Relaxed structures: Sn3SiGe2C6

In Sn3SiGe2C6, one Ge atom in 6 was replaced by B or Ga. All runs used one cell of 36 atoms, in which the atoms and the lattice relaxed.

B substituting for Ge in Sn3SiGe2C6 (Cm), 1 in 6, relaxed in PBE:
36
Lattice="5.0566 0.9671 5.5422 -5.0587 0.9656 5.5444 -0.0023 -7.8082 5.557" pbc="T T T"
Sn 0.027 -0.02 0.067
C 0.167 -0.024 2.269
Si 0.017 -3.855 2.789
Ge -1.647 -0.977 2.79
B 1.682 -0.977 2.846
C 1.687 -0.984 4.495
C -0.004 -3.9 4.662
C -1.703 -0.984 4.74
Sn 0.033 -1.934 5.49
Sn 1.666 0.92 5.495
Sn -1.668 -4.882 5.558
Sn 1.666 -4.886 5.554
Sn -3.395 -1.927 5.61
Sn -1.693 0.951 5.611
C -1.61 -4.937 7.745
C 3.431 -1.988 7.708
C 0.008 -1.881 7.711
C 1.602 0.914 7.702
C 1.614 -4.92 7.761
C -3.45 -1.812 7.807
C -1.778 0.827 7.81
Ge -3.369 -5.875 8.341
Ge -1.711 -2.893 8.329
Ge 1.688 -2.921 8.342
Si -0.047 -0.012 8.335
Si 0.022 -5.908 8.365
Ge 3.35 -5.913 8.359
C -0.022 -5.871 10.239
C 0.003 -0.007 10.204
C -3.368 -5.879 10.296
C 3.381 -5.882 10.318
C -1.694 -2.942 10.284
C 1.69 -2.921 10.305
Sn -1.707 -0.961 11.034
Sn -0.002 -3.919 11.102
C 0.005 -3.843 13.292

Ga substituting for Ge in Sn3SiGe2C6 (Cm), 1 in 6, relaxed in PBE:
36
Lattice="5.1075 0.9743 5.5809 -5.1066 0.9717 5.5805 -0.0019 -7.8817 5.5979" pbc="T T T"
Sn -0.006 -0.001 0.012
C -0.04 0.095 2.202
Ge -1.693 -0.973 2.812
Ga 1.705 -0.986 2.803
C 0 -3.943 4.705
C -1.709 -0.998 4.784
C 1.709 -0.999 4.816
Sn -1.686 -4.93 5.588
Sn 1.683 -4.928 5.589
Sn 0.005 -1.979 5.589
Sn -1.675 0.975 5.591
Sn 1.683 0.97 5.579
C -1.634 -4.966 7.799
C 1.627 -4.977 7.791
C -3.478 -2.07 7.785
C 3.486 -2.022 7.797
C -0.01 -1.91 7.805
C 1.636 0.934 7.795
C -1.59 0.954 7.778
Ge -3.404 -5.922 8.411
Si -0.013 -5.927 8.393
Si -5.092 -2.97 8.396
Ge -1.726 -2.965 8.398
Ge 1.706 -2.967 8.397
Si -0.003 0.004 8.39
C 0 -5.918 10.279
C 0.003 -0.012 10.28
C -3.399 -5.932 10.379
C 3.394 -5.926 10.362
C -1.709 -2.975 10.369
C 1.708 -2.977 10.361
Sn 0 -3.963 11.17
Sn -1.686 -0.998 11.168
Sn 1.683 -1.004 11.178
C -0.004 -3.889 13.384
Ge -1.698 -4.963 13.977
